Relaxed structures: AlPO4

Films of AlPO4 with (001) faces were cut to different thicknesses. Each has the bulk's composition, and bare surfaces. The in-plane lattice was held at the bulk's, and all atoms relaxed.

The (001) surface of AlPO4 (P21), 13.5 Å film, relaxed in PBE (GPAW):
36
Lattice="5.0851 0 0 0 8.5089 0 0 0 26.2863" pbc="T T F"
O 4.473 4.58 8.094
O 3.07 1.959 8.23
O 4.113 8.078 8.162
O 1.638 0.008 8.815
P 3.092 0.5 8.857
Al 3.226 3.539 8.878
O 1.691 4.297 9.263
P 0.252 4.838 9.367
Al 0.166 8.065 9.734
O 0.21 6.237 9.923
O 3.757 0.599 10.281
O 4.461 3.823 10.345
O 0.923 8.346 11.395
Al 4.628 3.553 12.19
O 0.072 1.946 12.575
O 0.722 4.767 12.63
P 0.556 0.482 12.73
O 3.047 3.901 12.8
O 4.57 8.155 13.486
P 1.976 4.737 13.556
O 1.81 0.512 13.657
O 2.46 6.201 13.711
Al 2.99 7.807 14.096
O 1.609 4.091 14.891
O 3.156 8.077 15.941
O 3.86 4.853 16.006
O 2.322 1.983 16.363
Al 2.366 3.811 16.552
P 2.28 0.584 16.92
O 0.841 0.042 17.023
P 4.525 4.754 17.429
Al 4.391 7.793 17.408
O 0.894 4.262 17.472
O 3.504 3.823 18.124
O 4.548 6.214 18.057
O 3.145 0.326 18.192
